Crystal record: YAgGa2Al (I-4m2)

This crystal was modelled from LaAgGa2Al (I-4m2) by replacing La by Y.

Structure relaxed by PBEsol in our DFT code. Relaxed separately: the machine-learned potential PET-OMat-S and r2SCAN (our DFT code).

Computing times, on virtual CPUs of a shared AMD EPYC server
Method | k-points | One run
PBEsol (our DFT code) | 10×10×10 | 48 s on 1 CPU
TM (VASP) | 10×10×10 | not given
r2SCAN (our DFT code) | 10×10×10 | 39 s on 1 CPU
PET-OMat-S | n/a | under 1 s on 1 CPU
One run is the wall time to compute the 5-atom cell from scratch, at fixed geometry with those k-points, plus any analysis of its bands, orbitals and charges, which differs between methods.

The density of states is a broadened average over interpolated bands, and can be 20% or more from the value at the Fermi level itself.

data_YAgGa2Al
_symmetry_space_group_name_H-M 'I-4m2'
_symmetry_Int_Tables_number 119
_cell_length_a 4.097
_cell_length_b 4.097
_cell_length_c 11.027
_cell_angle_alpha 90
_cell_angle_beta 90
_cell_angle_gamma 90
loop_
_atom_site_label
_atom_site_fract_x
_atom_site_fract_y
_atom_site_fract_z
Al1 0.5 0 0.25
Ga1 0 0 0.392
Ag1 0 0.5 0.25
Y1 0 0 0

Property | PBEsol | PET-OMat-S | r2SCAN
Formation energy (eV/atom) | −0.501 | −0.440 | −0.510
Volume per atom (Å³) | 18.51 | 19.32 | 18.94
Bulk modulus (GPa) | 93 | 80 | 91
Density of states at E_F (states/eV per atom) | 0.21 | n/a | 0.20
Shear modulus (GPa) | 55 | 43 | 56
Debye temperature from elasticity (K) | 365 | 323 | 369
Highest phonon at Γ (cm⁻¹) | 276 | 259 | 271

It has no band gap in PBEsol, and the states at the Fermi level are mainly Y d and Ga p.

At 0 K, PBEsol finds no imaginary vibration at the zone centre.